Relaxed structures: WMoSeTe3

One point defect at a time was put into WMoSeTe3: Mo-on-Se antisite; Mo vacancy; W-on-Mo antisite. The perfect cell has 24 atoms. Its lattice was held, and the atoms relaxed.

A neutral Mo-on-Se antisite in WMoSeTe3 (P3m1), 24-atom cell, spin-polarized, relaxed in rev-vdW-DF2 (VASP):
{"group": "P3m1", "cell": {"a": 6.955, "c": 13.804}, "sites": [["Mo", "1b", "1/3", "2/3", 0.1218], ["Mo", "1c", "2/3", "1/3", 0.2342], ["Mo", "3d", 0.1731, 0.3461, 0.2318], ["Se", "3d", 0.3331, 0.1665, 0.119], ["Te", "1b", "1/3", "2/3", 0.3759], ["Te", "1c", "2/3", "1/3", 0.6243], ["Te", "1c", "2/3", "1/3", 0.8936], ["Te", "3d", 0.1659, 0.3317, 0.6247], ["Te", "3d", 0.168, 0.3361, 0.8922], ["Te", "3d", 0.3355, 0.1678, 0.371], ["W", "1b", "1/3", "2/3", 0.7571], ["W", "3d", 0.3356, 0.1678, 0.7591]]}

A neutral Mo vacancy in WMoSeTe3 (P3m1), 24-atom cell, spin-polarized, relaxed in rev-vdW-DF2 (VASP):
{"group": "P3m1", "cell": {"a": 6.955, "c": 13.804}, "sites": [["Mo", "3d", 0.0048, 0.5024, 0.2318], ["Se", "1c", "2/3", "1/3", 0.1189], ["Se", "3d", 0.1615, 0.3229, 0.1269], ["Te", "1a", 0, 0, 0.6229], ["Te", "1a", 0, 0, 0.8898], ["Te", "1c", "2/3", "1/3", 0.3658], ["Te", "3d", 0.0011, 0.5005, 0.8908], ["Te", "3d", 0.1691, 0.3382, 0.373], ["Te", "3d", 0.5005, 0.001, 0.6228], ["W", "1c", "2/3", "1/3", 0.7574], ["W", "3d", 0.1669, 0.3337, 0.7565]]}

A neutral W-on-Mo antisite in WMoSeTe3 (P3m1), 24-atom cell, relaxed in rev-vdW-DF2 (VASP):
{"group": "P3m1", "cell": {"a": 6.955, "c": 13.804}, "sites": [["Mo", "3d", 0.3322, 0.1661, 0.2397], ["Se", "1a", 0, 0, 0.1232], ["Se", "3d", 0.0003, 0.5001, 0.1232], ["Te", "1a", 0, 0, 0.374], ["Te", "1b", "1/3", "2/3", 0.6209], ["Te", "1b", "1/3", "2/3", 0.8884], ["Te", "3d", 0.3333, 0.1666, 0.8884], ["Te", "3d", 0.3333, 0.1667, 0.6209], ["Te", "3d", 0.5001, 0.0003, 0.3735], ["W", "1a", 0, 0, 0.7545], ["W", "1b", "1/3", "2/3", 0.2387], ["W", "3d", 0.5, 0, 0.7545]]}
